Relaxed structures: TaAsO5

Shear strain was applied to TaAsO5 between [100] and [001]. The strain is the decrease of the right angle between them, in hundredths of a radian. Indices refer to the conventional cell of the ordered crystal (Pnma). Only the atoms relaxed in the strained cells.

TaAsO5 (Pnma), +1.2% shear strain between [100] and [001], relaxed in PBE (VASP):
{"group": "P2_1/m", "cell": {"a": 6.952, "b": 5.569, "c": 11.798, "beta": 90.69}, "sites": [["As", "2e", 0.0245, 0.75, 0.3476], ["As", "2e", 0.4686, 0.75, 0.8446], ["O", "2a", 0, 0, 0], ["O", "2d", 0.5, 0, 0.5], ["O", "2e", 0.0105, 0.25, 0.7959], ["O", "2e", 0.1949, 0.25, 0.5893], ["O", "2e", 0.3185, 0.25, 0.0818], ["O", "2e", 0.4752, 0.25, 0.2958], ["O", "4f", 0.1477, 0.0032, 0.3811], ["O", "4f", 0.342, 0.0026, 0.8725], ["Ta", "2e", 0.1588, 0.25, 0.9402], ["Ta", "2e", 0.338, 0.25, 0.4419]]}

TaAsO5 (Pnma), +2.4% shear strain between [100] and [001], relaxed in PBE (VASP):
{"group": "P2_1/m", "cell": {"a": 6.952, "b": 5.569, "c": 11.799, "beta": 91.38}, "sites": [["As", "2e", 0.0213, 0.75, 0.3488], ["As", "2e", 0.465, 0.75, 0.8432], ["O", "2a", 0, 0, 0], ["O", "2d", 0.5, 0, 0.5], ["O", "2e", 0.0051, 0.25, 0.7954], ["O", "2e", 0.2, 0.25, 0.592], ["O", "2e", 0.3257, 0.25, 0.0777], ["O", "2e", 0.4683, 0.25, 0.2952], ["O", "4f", 0.1434, 0.0035, 0.3844], ["O", "4f", 0.3367, 0.002, 0.8684], ["Ta", "2e", 0.1574, 0.25, 0.9393], ["Ta", "2e", 0.3365, 0.25, 0.4425]]}

TaAsO5 (Pnma), +3.6% shear strain between [100] and [001], relaxed in PBE (VASP):
{"group": "P2_1/m", "cell": {"a": 6.953, "b": 5.569, "c": 11.8, "beta": 92.06}, "sites": [["As", "2e", 0.0186, 0.75, 0.3498], ["As", "2e", 0.4622, 0.75, 0.8421], ["O", "2a", 0, 0, 0], ["O", "2d", 0.5, 0, 0.5], ["O", "2e", 0.0023, 0.25, 0.7949], ["O", "2e", 0.2034, 0.25, 0.5934], ["O", "2e", 0.3302, 0.25, 0.0755], ["O", "2e", 0.4648, 0.25, 0.2949], ["O", "4f", 0.1404, 0.0038, 0.3863], ["O", "4f", 0.3332, 0.0017, 0.8659], ["Ta", "2e", 0.1565, 0.25, 0.939], ["Ta", "2e", 0.3356, 0.25, 0.4424]]}
